Relaxed structures from a DFT study of interstitial Cl in LiNbO3 (R3c)

They can include metastable forms and reference structures, such as a clean host or a free molecule. Learned potentials proposed many of the starting structures, and made any amorphous part.

A periodic cell (ClLi38Nb38O114, charge +3), relaxed in r2SCAN:
191
Lattice="7.7065 10.3818 4.6279 12.8441 -1.4831 -4.6279 -5.1376 11.8649 -4.6279" pbc="T T T"
Li 7.711 10.364 -9.244
O 8.386 8.936 -7.681
O 8.628 11.659 -7.666
O 6.156 10.498 -7.648
Li 10.244 8.907 -7.025
Li 7.72 13.308 -6.952
Li 5.139 8.9 -6.946
Nb 10.206 5.859 -6.301
Nb 7.737 10.349 -6.237
Nb 2.591 10.384 -6.231
Nb 10.244 14.824 -6.242
O 9.218 4.541 -5.381
O 11.836 5.474 -5.409
O 6.789 5.752 -5.359
O 1.586 9.025 -5.362
O 9.47 10.136 -5.398
O -0.9 10.176 -5.374
O 4.268 10.194 -5.357
O 1.902 11.939 -5.374
O 7.065 11.89 -5.361
O 9.277 13.446 -5.365
O 4.206 13.451 -5.405
O 6.829 14.643 -5.352
O 11.945 14.598 -5.383
O 9.584 16.349 -5.351
O 11.838 17.916 -5.387
O 12.191 2.936 -5.316
O 4.438 7.467 -5.349
O 9.703 7.468 -5.341
O 6.741 9.001 -5.336
O 12.169 8.995 -5.32
O 12.183 11.797 -5.34
Li 0.003 11.83 -4.906
Li 2.54 7.414 -4.777
Li 5.211 11.818 -4.659
Li 10.293 11.841 -4.701
Li 10.287 2.958 -4.639
Li 7.672 7.361 -4.638
Li 7.714 16.331 -4.603
Li 12.811 16.309 -4.643
Nb 2.767 13.406 -4.075
Nb -0.021 8.895 -3.959
Li 12.881 10.41 -4.018
Nb 10.292 -0.014 -3.91
Nb 7.701 4.448 -3.913
Nb 12.888 4.458 -3.927
Nb 10.176 8.846 -3.892
Nb 5.142 8.882 -3.931
Nb 7.725 13.323 -3.92
Nb -2.565 13.356 -3.943
Nb 12.844 13.361 -3.935
Nb 10.274 17.81 -3.93
Nb 15.378 17.788 -3.937
O 0.934 13.383 -3.152
O 10.978 1.531 -3.051
O 3.562 3.068 -3.054
O 13.847 3.052 -3.068
O 6.017 4.253 -3.06
O 3.31 5.907 -3.06
O 8.378 6.014 -3.064
O 1.003 7.547 -3.052
O 11.062 10.402 -3.084
O 0.717 10.484 -3.101
O 8.711 11.941 -3.066
O 13.796 11.918 -3.062
O 3.534 12.005 -3.057
O 6.03 13.141 -3.056
O 11.167 13.146 -3.07
O 16.28 13.172 -3.057
O -1.875 14.875 -3.055
O 3.291 14.914 -3.079
O 6.147 16.434 -3.054
O 11.277 16.434 -3.068
O 1.002 16.473 -3.063
O 3.465 17.623 -3.057
O 8.611 -0.191 -3.046
O 5.82 1.54 -3.027
O 8.707 3.096 -3.049
O 11.178 4.276 -3.041
O 13.55 5.962 -3.013
O 6.126 7.524 -3.048
O 11.223 7.562 -2.996
O -1.664 8.722 -3.029
O 3.452 8.711 -3.021
O 8.561 8.761 -3.015
O 13.77 8.885 -2.999
O 5.791 10.432 -3.046
O 16.18 10.499 -3.011
O -1.541 11.973 -3.047
O 8.398 14.858 -3.03
O 13.523 14.868 -3.04
O 16.371 16.415 -3.047
O 8.611 17.603 -3.036
O 13.724 17.613 -3.04
O 10.966 19.336 -3.044
Li 7.715 1.484 -2.404
Li 2.619 10.38 -2.372
Li 10.296 14.828 -2.383
Li -0.058 5.899 -2.33
Li 5.23 5.865 -2.332
Li 15.424 5.935 -2.305
Li 10.262 5.956 -2.304
Li 7.658 10.402 -2.274
Li 5.169 14.842 -2.305
Li 15.37 14.82 -2.303
Li -0.015 15.014 -2.329
Li 7.71 19.268 -2.328
Nb 0.207 12.129 -1.983
Li 12.895 10.377 -1.918
Nb 2.675 7.191 -1.842
Nb 10.354 3.034 -1.666
Nb 10.308 11.775 -1.674
Nb 0.003 2.93 -1.606
Nb 5.154 2.972 -1.599
Nb 7.683 7.396 -1.584
Nb 12.851 7.424 -1.64
Nb 17.979 7.417 -1.612
Nb 5.124 11.862 -1.629
Nb 15.42 11.894 -1.576
Nb 2.573 16.325 -1.621
Nb 7.71 16.292 -1.611
Nb 12.822 16.308 -1.606
Nb 5.104 20.735 -1.608
O 6.852 2.825 -0.773
O 1.704 9.122 -0.784
O 4.063 10.5 -0.765
O 9.284 10.481 -0.759
O 9.577 13.349 -0.752
O 11.834 14.928 -0.753
O 1.56 14.955 -0.76
O 1.887 0.031 -0.719
O 4.161 1.597 -0.74
O 1.701 2.751 -0.748
O 4.442 4.516 -0.746
O 9.606 4.506 -0.743
O 6.68 6.04 -0.747
O 1.554 6.103 -0.743
O 11.86 6.082 -0.738
O 9.366 7.232 -0.735
O 14.519 7.235 -0.74
O 4.196 7.279 -0.721
O 7.002 8.95 -0.736
O 12.195 8.961 -0.703
O 17.303 8.957 -0.731
Cl 0.096 9.056 -0.706
O 14.435 10.537 -0.685
O 19.557 10.467 -0.737
O 6.784 11.658 -0.745
O 11.938 11.667 -0.715
O 17.085 11.705 -0.704
O 1.64 11.761 -0.724
O 4.446 13.403 -0.743
O 14.7 13.418 -0.729
O 6.707 14.935 -0.74
O 4.24 16.123 -0.748
O 9.383 16.117 -0.72
O 7.04 17.844 -0.718
O 1.869 17.853 -0.742
O 4.143 19.371 -0.723
O 1.67 20.578 -0.733
Li 2.567 4.422 0.008
Li 7.702 4.488 0.006
Li 5.109 8.906 -0.009
Li 10.294 8.879 0.011
Li 15.419 8.904 0.007
Li 7.648 13.299 -0.007
Li 12.85 13.337 0.013
Li 2.572 13.42 -0.01
Li 5.133 17.76 -0.034
Nb 10.216 14.659 0.594
Nb 5.109 5.946 0.703
Nb 10.286 5.933 0.705
Nb 7.696 10.357 0.704
Nb 5.116 14.798 0.689
Nb 12.837 10.364 0.768
Nb 2.636 10.492 0.765
O 8.393 11.904 1.548
O 5.793 16.373 1.527
O 3.448 5.741 1.583
O 5.798 7.49 1.565
O 10.962 7.474 1.574
O 3.529 9.044 1.566
O 8.69 9 1.583
O 13.838 9.011 1.617
O 6.019 10.203 1.573
O 11.155 10.202 1.607
O 6.136 13.471 1.585
O 8.608 14.644 1.586
Li 7.686 7.401 2.298
Li 10.272 11.841 2.327
Li 5.184 11.868 2.368

A periodic cell (ClLi38Nb38O114, charge +5), relaxed in r2SCAN:
191
Lattice="7.7065 10.3818 4.6279 12.8441 -1.4831 -4.6279 -5.1376 11.8649 -4.6279" pbc="T T T"
O 8.464 8.846 -7.685
O 6.136 10.517 -7.659
O 8.582 11.674 -7.616
Li 7.78 13.389 -7.169
Li 10.364 8.823 -6.957
Li 5.118 8.871 -6.947
Nb 7.804 10.11 -6.493
Nb 2.578 10.346 -6.465
Nb 10.394 14.952 -6.389
Nb 10.275 5.915 -6.236
O 12.177 3.027 -5.36
O 11.974 5.758 -5.396
O 9.578 7.459 -5.372
O 11.801 8.997 -5.367
O 6.685 9.05 -5.363
O 4.155 10.108 -5.367
O -0.906 10.19 -5.353
O 9.309 10.227 -5.352
O 9.346 13.415 -5.45
O 11.951 14.633 -5.387
O 6.883 14.677 -5.367
O 9.587 16.347 -5.368
O 11.851 17.884 -5.366
O 9.307 4.544 -5.346
O 6.833 5.722 -5.336
O 4.465 7.442 -5.339
O 1.596 9.108 -5.339
O 1.993 11.872 -5.308
O 12.162 11.9 -5.345
O 6.682 12.05 -5.324
O 4.523 13.244 -5.298
Li 10.303 2.934 -4.821
Li 2.558 7.42 -4.685
Li -0.037 11.811 -4.689
Li 10.323 11.787 -4.662
Li 7.706 7.37 -4.612
Li 12.801 7.422 -4.614
Cl 5.385 12.241 -4.568
Li 12.802 16.273 -4.611
Li 7.695 16.418 -4.618
Nb 13.023 4.509 -4.067
Nb 8.073 13.54 -4.087
Nb 10.306 0.027 -3.958
Nb 5.169 8.878 -3.956
Li 2.617 10.376 -3.967
Nb 15.357 17.594 -4.045
Nb 7.739 4.425 -3.903
Nb 0.005 8.9 -3.914
Nb 10.229 8.894 -3.926
Nb -2.573 13.313 -3.923
Nb 2.4 13.306 -3.9
Nb 12.835 13.33 -3.902
Nb 10.27 17.741 -3.945
O 5.932 13.078 -3.347
O 8.617 -0.121 -3.055
O 5.802 1.519 -3.061
O 11.004 1.571 -3.071
O 13.844 3.113 -3.073
O 11.218 4.412 -3.082
O 3.271 6.003 -3.054
O 13.532 6.017 -3.066
O 1.012 7.549 -3.056
O 6.107 7.511 -3.051
O 10.894 10.457 -3.075
O 8.601 12.04 -3.079
O 16.311 13.133 -3.066
O 11.134 13.174 -3.067
O 3.269 14.819 -3.08
O -1.9 14.877 -3.069
O 0.985 16.383 -3.064
O 6.17 16.417 -3.063
O 16.414 16.388 -3.056
O 3.451 17.571 -3.061
O 10.987 19.333 -3.114
O 3.58 3.088 -3.018
O 8.754 3.055 -2.972
O 6.075 4.227 -3.026
O 8.396 5.976 -3.044
O 11.247 7.563 -3.048
O -1.661 8.704 -3.043
O 8.551 8.704 -3.049
O 13.673 8.741 -2.998
O 3.429 8.82 -3.041
O 5.811 10.409 -2.992
O 16.101 10.418 -3.022
O 0.777 10.452 -3.042
O 3.46 11.924 -2.993
O -1.576 11.957 -3.04
O 13.822 11.981 -3.024
O 0.81 13.204 -3.007
O 13.525 14.878 -3.049
O 8.532 14.956 -3.039
O 11.281 16.435 -3.037
O 8.609 17.629 -3.032
O 13.761 17.607 -3.03
Li 7.649 1.498 -2.431
Li 0.001 5.947 -2.409
Li 5.152 5.884 -2.346
Li 15.412 5.975 -2.297
Li 10.252 6.061 -2.322
Li 7.696 10.409 -2.319
Li 12.784 10.397 -2.319
Li -0.045 14.827 -2.259
Li 15.42 14.778 -2.295
Li 5.118 14.886 -2.282
Li 7.681 19.286 -2.313
Li 10.364 14.848 -2.22
Nb 10.487 3.216 -1.852
Li 2.483 10.381 -1.885
Nb 2.641 7.48 -1.658
Nb 2.589 16.202 -1.669
Nb 5.133 2.926 -1.625
Nb 0.012 2.979 -1.631
Nb 7.704 7.437 -1.617
Nb 12.809 7.415 -1.588
Nb 17.992 7.398 -1.581
Nb -0.034 11.83 -1.57
Nb 15.401 11.847 -1.602
Nb 10.244 11.871 -1.617
Nb 7.707 16.341 -1.58
Nb 12.875 16.291 -1.587
Nb 5.125 20.738 -1.599
Nb 5.062 11.741 -1.526
O 6.892 2.678 -0.773
O 1.633 6.048 -0.769
O 11.809 6.036 -0.753
O 9.234 10.509 -0.766
O 4.471 13.383 -0.797
O 6.713 14.922 -0.798
O 4.245 16.105 -0.769
O 1.856 17.785 -0.752
O 1.876 0.035 -0.707
O 4.155 1.582 -0.712
O 1.67 2.75 -0.726
O 9.61 4.429 -0.72
O 4.493 4.474 -0.741
O 6.72 6.017 -0.744
O 4.265 7.238 -0.746
O 9.363 7.203 -0.73
O 14.491 7.21 -0.737
O 1.89 8.933 -0.677
O 7 8.932 -0.715
O 12.113 8.947 -0.72
O 17.319 8.938 -0.703
O 14.405 10.492 -0.732
O 19.553 10.507 -0.746
O 1.64 11.651 -0.674
O 6.771 11.689 -0.74
O 11.918 11.675 -0.741
O 17.096 11.668 -0.742
O 9.594 13.413 -0.73
O 14.757 13.392 -0.713
O 1.568 14.92 -0.736
O 11.859 14.936 -0.725
O 9.38 16.139 -0.707
O 7.039 17.867 -0.709
O 4.138 19.36 -0.745
O 1.688 20.553 -0.709
O 4.111 10.435 -0.636
Li 15.402 8.873 -0.165
Li 2.623 4.394 -0.109
Li 7.749 4.378 -0.081
Li 10.233 8.886 0.005
Li 2.563 13.318 0.019
Li 7.703 13.341 -0.018
Li 12.858 13.336 -0.005
Li 5.157 17.774 0.01
Li 5.14 8.864 0.079
Nb 5.246 5.917 0.65
Nb 10.272 5.915 0.719
Nb 7.702 10.375 0.711
Nb 12.786 10.381 0.677
Nb 5.137 14.807 0.693
Nb 10.29 14.836 0.714
Nb 2.517 10.354 0.823
O 3.473 5.775 1.54
O 13.808 9 1.549
O 5.828 7.445 1.586
O 10.945 7.449 1.593
O 3.542 9.003 1.648
O 8.699 9.016 1.578
O 6.03 10.174 1.599
O 11.149 10.193 1.598
O 8.386 11.913 1.578
O 6.139 13.459 1.567
O 8.613 14.65 1.591
O 5.815 16.352 1.557
Li 7.729 7.394 2.242
Li 5.15 11.856 2.309
Li 10.258 11.855 2.317
Li 7.683 10.377 4.417

A periodic cell (ClLi38Nb38O114, atomic moments summing to 0.9 μB), relaxed in r2SCAN:
191
Lattice="7.7065 10.3818 4.6279 12.8441 -1.4831 -4.6279 -5.1376 11.8649 -4.6279" pbc="T T T"
Li 7.701 10.369 -9.246
O 8.377 8.948 -7.684
O 6.124 10.496 -7.677
O 8.582 11.683 -7.677
Li 10.264 8.894 -6.958
Li 5.126 8.89 -6.94
Li 7.68 13.332 -6.918
Nb 10.261 5.935 -6.242
Nb 2.57 10.369 -6.23
Nb 7.693 10.374 -6.239
Nb 10.266 14.768 -6.166
O 12.121 3.014 -5.36
O 9.264 4.563 -5.373
O 11.92 5.768 -5.362
O 4.458 7.462 -5.356
O 9.571 7.479 -5.378
O 1.57 9.008 -5.367
O 6.712 9.006 -5.368
O 11.852 9.017 -5.363
O -0.885 10.212 -5.352
O 4.254 10.191 -5.368
O 9.38 10.214 -5.37
O 7.004 11.904 -5.351
O 9.227 13.416 -5.377
O 4.148 13.453 -5.362
O 11.805 17.981 -5.397
O 6.808 5.754 -5.347
O 1.891 11.902 -5.349
O 12.15 11.901 -5.317
O 6.801 14.642 -5.343
O 9.585 16.351 -5.332
Li 12.781 16.274 -4.969
O 11.664 14.557 -4.939
Li 10.248 2.966 -4.616
Li 2.565 7.408 -4.637
Li 7.698 7.407 -4.639
Li 12.854 7.395 -4.62
Li 5.131 11.844 -4.619
Li 0.009 11.872 -4.614
Li 10.27 11.863 -4.575
Li 7.707 16.297 -4.622
Nb 10.286 8.912 -3.955
Nb 10.267 0.001 -3.917
Nb 12.806 4.436 -3.918
Nb 7.71 4.453 -3.92
Nb -0.006 8.906 -3.922
Nb 5.144 8.891 -3.929
Nb 2.601 13.332 -3.91
Nb 7.691 13.328 -3.901
Nb 12.862 13.326 -3.861
Nb -2.596 13.355 -3.926
Nb 10.268 17.781 -3.909
Nb 15.394 17.782 -3.922
O 1.361 16.345 -3.288
O 11.122 4.269 -3.06
O 3.254 5.978 -3.07
O 8.411 5.99 -3.057
O 1.008 7.548 -3.074
O 6.152 7.534 -3.068
O -1.687 8.716 -3.051
O 3.452 8.717 -3.067
O 8.588 8.734 -3.068
O 3.564 11.941 -3.054
O 16.392 16.419 -3.064
O 10.956 19.335 -3.051
O 8.594 -0.183 -3.043
O 5.826 1.539 -3.036
O 10.953 1.536 -3.037
O 3.564 3.095 -3.024
O 8.687 3.083 -3.036
O 13.725 3.08 -3.002
O 6.032 4.279 -3.033
O 13.434 6.018 -3.04
O 11.228 7.545 -3.037
O 13.739 8.713 -3.041
O 0.677 10.441 -3.043
O 5.828 10.427 -3.047
O 10.95 10.416 -3.027
O 16.104 10.457 -3.047
O 13.853 11.924 -3.024
O -1.582 12.008 -3.039
O 8.697 11.977 -3.031
O 0.9 13.18 -3.045
O 6.014 13.157 -3.038
O 16.295 13.167 -3.045
O 3.35 14.803 -3
O 13.563 14.843 -2.983
O -1.936 14.922 -3.031
O 8.399 14.864 -3.042
O 6.153 16.423 -3.048
O 11.259 16.45 -3.017
O 8.595 17.613 -3.035
O 13.732 17.616 -3.038
O 3.551 17.678 -2.973
O 11.192 13.078 -2.94
Li 0.064 14.91 -2.504
Li 5.139 5.963 -2.373
Li 10.297 14.8 -2.35
Li 7.709 1.474 -2.293
Li 10.269 5.912 -2.305
Li 0.013 5.95 -2.32
Li 2.564 10.372 -2.322
Li 7.705 10.396 -2.306
Li 12.843 10.373 -2.286
Li 5.179 14.823 -2.282
Li 15.429 14.823 -2.284
O -0.464 17.067 -2.294
Li 7.721 19.275 -2.295
Li 15.305 6.402 -2.093
Nb -0.04 2.969 -1.619
Nb 5.158 2.951 -1.612
Nb 10.277 2.959 -1.603
Nb 2.586 7.417 -1.643
Nb 12.776 7.436 -1.6
Nb 7.768 7.472 -1.65
Nb 17.996 7.457 -1.634
Nb -0.014 11.893 -1.614
Nb 5.136 11.854 -1.604
Nb 10.28 11.854 -1.571
Nb 15.404 11.852 -1.589
Nb 2.579 16.31 -1.649
Nb 7.706 16.308 -1.599
Nb 12.845 16.304 -1.615
Nb 5.142 20.76 -1.598
O 1.485 6.046 -0.862
O 4.331 7.217 -0.867
O 6.838 2.744 -0.754
O 1.659 2.768 -0.751
O 6.81 6.033 -0.77
O 1.481 15.014 -0.751
O 1.895 17.849 -0.765
O 1.886 0.058 -0.715
O 4.147 1.621 -0.711
O 4.487 4.491 -0.675
O 9.611 4.509 -0.72
O 11.852 6.037 -0.733
O 9.407 7.25 -0.73
O 14.452 7.278 -0.689
O 1.909 8.932 -0.721
O 7.021 8.948 -0.737
O 12.12 8.984 -0.724
O 17.3 8.967 -0.731
O 4.14 10.491 -0.742
O 9.269 10.464 -0.73
O 14.423 10.489 -0.708
O 19.555 10.493 -0.731
O 1.679 11.702 -0.747
O 6.818 11.678 -0.736
O 11.95 11.682 -0.688
O 17.094 11.683 -0.729
O 4.447 13.381 -0.716
O 9.568 13.384 -0.707
O 14.724 13.392 -0.716
O 6.713 14.938 -0.733
O 11.848 14.939 -0.738
O 4.253 16.104 -0.743
O 9.384 16.127 -0.735
O 7.015 17.845 -0.728
O 4.153 19.405 -0.723
O 1.678 20.57 -0.749
Li 2.535 4.397 -0.262
Li 7.769 4.401 -0.128
Li 5.129 8.9 -0.03
Li 10.264 8.906 0.039
Li 15.403 8.894 0.033
Li 7.69 13.347 0.013
Li 2.558 13.372 0.007
Li 12.844 13.35 0.015
Li 5.13 17.788 0.002
Nb 5.337 5.945 0.606
Nb 10.308 5.94 0.724
Nb 2.552 10.429 0.683
Nb 7.723 10.388 0.706
Nb 12.837 10.375 0.728
Nb 5.12 14.837 0.702
Nb 10.268 14.818 0.694
Cl 3.017 6.246 1.268
O 5.853 7.533 1.494
O 10.995 7.494 1.584
O 8.707 9.02 1.591
O 13.831 9.013 1.595
O 3.589 9.107 1.579
O 6.042 10.237 1.585
O 11.164 10.223 1.608
O 8.396 11.922 1.58
O 6.131 13.463 1.572
O 8.598 14.648 1.585
O 5.817 16.366 1.578
Li 7.734 7.437 2.345
Li 5.129 11.882 2.316
Li 10.264 11.879 2.336

A periodic cell (ClLi38Nb38O114, charge +2, atomic moments summing to 0.9 μB), relaxed in r2SCAN:
191
Lattice="7.7065 10.3818 4.6279 12.8441 -1.4831 -4.6279 -5.1376 11.8649 -4.6279" pbc="T T T"
Li 7.703 10.384 -9.247
O 8.389 8.943 -7.675
O 6.143 10.502 -7.668
O 8.613 11.673 -7.671
Li 10.246 8.94 -6.993
Li 5.137 8.902 -6.935
Li 7.71 13.33 -6.945
Nb 10.159 5.9 -6.315
Nb 2.59 10.38 -6.221
Nb 7.709 10.371 -6.239
Nb 10.25 14.834 -6.238
O 11.897 5.545 -5.451
O 9.248 4.552 -5.379
O 6.805 5.746 -5.379
O 4.458 7.481 -5.369
O 6.731 9.005 -5.358
O -0.903 10.181 -5.383
O 4.273 10.211 -5.364
O 9.408 10.172 -5.371
O 12.177 11.829 -5.353
O 1.904 11.943 -5.367
O 7.046 11.916 -5.366
O 4.208 13.462 -5.394
O 9.282 13.458 -5.367
O 11.95 14.614 -5.382
O 6.832 14.663 -5.37
O 9.591 16.368 -5.353
O 11.845 17.925 -5.364
O 12.174 2.982 -5.335
O 9.661 7.467 -5.329
Cl 12.609 7.659 -5.345
O 1.585 9.034 -5.34
O 11.882 9.113 -5.347
Li 0.002 11.831 -4.906
Li 10.281 11.854 -4.663
Li 10.275 2.959 -4.643
Li 2.577 7.422 -4.647
Li 7.672 7.38 -4.623
Li 5.204 11.833 -4.638
Li 7.707 16.337 -4.607
Li 12.82 16.312 -4.634
Nb 2.766 13.398 -4.062
Li 12.845 10.407 -4.022
Nb -2.589 13.38 -3.957
Nb 10.278 -0.003 -3.918
Nb 7.684 4.453 -3.921
Nb 12.893 4.474 -3.936
Nb -0.023 8.879 -3.938
Nb 5.154 8.896 -3.927
Nb 7.721 13.343 -3.921
Nb 12.837 13.363 -3.938
Nb 10.269 17.815 -3.921
Nb 15.374 17.818 -3.948
Nb 10.146 8.899 -3.848
O 10.969 1.547 -3.064
O 8.706 3.104 -3.06
O 13.84 3.077 -3.055
O 6.012 4.273 -3.055
O 11.177 4.297 -3.052
O 3.275 5.982 -3.067
O 8.37 6.015 -3.067
O -1.714 8.731 -3.083
O 3.47 8.708 -3.08
O 11.035 10.425 -3.069
O 0.689 10.495 -3.111
O 16.105 10.458 -3.071
O 13.768 11.908 -3.072
O -1.564 11.988 -3.069
O 8.707 11.968 -3.059
O 6.03 13.178 -3.073
O 11.165 13.162 -3.064
O 16.272 13.163 -3.07
O 0.931 13.379 -3.137
O -1.881 14.885 -3.052
O 3.288 14.911 -3.072
O 13.525 14.874 -3.054
O 11.274 16.438 -3.063
O 1.01 16.453 -3.052
O 13.726 17.62 -3.053
O 8.607 -0.176 -3.042
O 5.824 1.549 -3.036
O 3.563 3.088 -3.042
O 13.529 5.987 -3.019
O 6.121 7.526 -3.042
O 0.991 7.561 -3.023
O 8.504 8.78 -3.011
O 13.719 8.874 -3
O 5.807 10.454 -3.046
O 3.534 12.002 -3.047
O 8.4 14.883 -3.04
O 6.139 16.444 -3.049
O 16.364 16.417 -3.045
O 3.463 17.623 -3.044
O 8.601 17.622 -3.042
O 10.959 19.347 -3.04
O 11.156 7.597 -2.937
Li 7.708 1.498 -2.389
Li -0.036 5.923 -2.335
Li 5.154 5.913 -2.315
Li 15.411 5.935 -2.283
Li 10.241 5.954 -2.299
Li 2.603 10.347 -2.304
Li 7.662 10.42 -2.266
Li 10.285 14.836 -2.322
Li 15.367 14.799 -2.312
Li 5.162 14.851 -2.302
Li -0.018 14.995 -2.339
Li 7.697 19.286 -2.305
Nb 0.16 12.123 -1.995
Li 12.843 10.382 -1.918
Nb 10.35 3.045 -1.675
Nb 2.639 7.359 -1.663
Nb -0.016 2.953 -1.617
Nb 5.15 2.973 -1.596
Nb 7.668 7.396 -1.575
Nb 12.831 7.428 -1.633
Nb 17.973 7.423 -1.605
Nb 5.147 11.88 -1.615
Nb 10.275 11.86 -1.617
Nb 15.411 11.861 -1.613
Nb 2.568 16.321 -1.608
Nb 7.716 16.303 -1.61
Nb 12.824 16.316 -1.611
Nb 5.107 20.748 -1.604
O 6.855 2.813 -0.776
O 4.298 7.211 -0.754
O 2.123 8.963 -0.757
O 9.281 10.495 -0.751
O 4.444 13.432 -0.759
O 1.877 0.043 -0.719
O 4.158 1.595 -0.742
O 1.689 2.773 -0.743
O 4.45 4.498 -0.716
O 9.602 4.511 -0.744
O 6.711 6.019 -0.722
O 1.593 6.071 -0.717
O 11.85 6.081 -0.733
O 9.356 7.235 -0.729
O 14.503 7.24 -0.733
O 6.998 8.949 -0.716
O 12.179 8.964 -0.69
O 17.295 8.96 -0.727
O 14.417 10.522 -0.696
O 19.555 10.487 -0.74
O 4.149 10.565 -0.705
O 1.57 11.667 -0.742
O 6.82 11.693 -0.742
O 11.936 11.677 -0.711
O 17.076 11.682 -0.736
O 9.595 13.398 -0.736
O 14.717 13.402 -0.748
O 1.573 14.942 -0.748
O 11.843 14.943 -0.749
O 6.712 14.954 -0.735
O 4.243 16.143 -0.743
O 9.385 16.137 -0.732
O 1.868 17.853 -0.734
O 7.043 17.859 -0.719
O 4.132 19.377 -0.732
O 1.681 20.588 -0.728
Li 2.573 4.441 0.003
Li 7.709 4.468 0.014
Li 5.123 8.912 0.006
Li 10.277 8.894 0.001
Li 15.403 8.906 0.011
Li 2.58 13.347 -0.008
Li 7.702 13.349 0.007
Li 12.842 13.335 0.002
Li 5.138 17.786 -0.033
Nb 5.128 5.942 0.717
Nb 10.277 5.942 0.711
Nb 2.564 10.383 0.723
Nb 7.7 10.376 0.707
Nb 5.111 14.813 0.687
Nb 10.269 14.8 0.695
Nb 12.835 10.372 0.769
O 5.782 16.378 1.537
O 3.456 5.753 1.59
O 5.811 7.482 1.588
O 10.956 7.483 1.575
O 3.54 9.03 1.611
O 8.694 9.013 1.581
O 13.835 9.018 1.622
O 6.023 10.204 1.582
O 11.155 10.216 1.616
O 8.392 11.917 1.569
O 6.124 13.474 1.584
O 8.6 14.654 1.58
Li 7.697 7.409 2.305
Li 5.134 11.864 2.316
Li 10.27 11.865 2.314
